Relaxed structures: Nb2CrRh

Superlattices of Nb2CrRh and Nb2CrIr were built with (001) interfaces. Each has n planes of Rh and then n of Ir, and n was varied. Each stands free: its atoms and lattice relaxed, so the two kinds of layer share one in-plane lattice. The two pure crystals are given unstrained, in the same structure.

Nb2CrRh (P4/mmm), relaxed in r2SCAN (VASP):
{"group": "P4/mmm", "cell": {"a": 3.11, "c": 6.311}, "sites": [["Cr", "1c", 0.5, 0.5, 0], ["Nb", "2g", 0, 0, 0.2337], ["Rh", "1d", 0.5, 0.5, 0.5]]}

Nb4Cr2IrRh (P4/mmm), 1 + 1 superlattice, relaxed in PBEsol (VASP):
{"group": "P4/mmm", "cell": {"a": 3.089, "c": 12.578}, "sites": [["Cr", "2h", 0.5, 0.5, 0.251], ["Ir", "1c", 0.5, 0.5, 0], ["Nb", "2g", 0, 0, 0.1344], ["Nb", "2g", 0, 0, 0.3674], ["Rh", "1d", 0.5, 0.5, 0.5]]}

Nb4Cr2IrRh (P4/mmm), 2 + 2 superlattice, relaxed in r2SCAN (VASP):
{"group": "P4/mmm", "cell": {"a": 3.115, "c": 25.261}, "sites": [["Cr", "1c", 0.5, 0.5, 0], ["Cr", "1d", 0.5, 0.5, 0.5], ["Cr", "2h", 0.5, 0.5, 0.2507], ["Ir", "2h", 0.5, 0.5, 0.1253], ["Nb", "2g", 0, 0, 0.0584], ["Nb", "2g", 0, 0, 0.1923], ["Nb", "2g", 0, 0, 0.3091], ["Nb", "2g", 0, 0, 0.4416], ["Rh", "2h", 0.5, 0.5, 0.3754]]}

Nb4Cr2IrRh (P4/mmm), 2 + 2 superlattice, relaxed in PBEsol (VASP):
{"group": "P4/mmm", "cell": {"a": 3.087, "c": 25.173}, "sites": [["Cr", "1c", 0.5, 0.5, 0], ["Cr", "1d", 0.5, 0.5, 0.5], ["Cr", "2h", 0.5, 0.5, 0.2508], ["Ir", "2h", 0.5, 0.5, 0.1254], ["Nb", "2g", 0, 0, 0.0583], ["Nb", "2g", 0, 0, 0.1925], ["Nb", "2g", 0, 0, 0.3092], ["Nb", "2g", 0, 0, 0.4417], ["Rh", "2h", 0.5, 0.5, 0.3754]]}

Nb2CrIr (P4/mmm), relaxed in PBEsol (VASP):
{"group": "P4/mmm", "cell": {"a": 3.098, "c": 6.278}, "sites": [["Cr", "1c", 0.5, 0.5, 0], ["Ir", "1d", 0.5, 0.5, 0.5], ["Nb", "2g", 0, 0, 0.233]]}
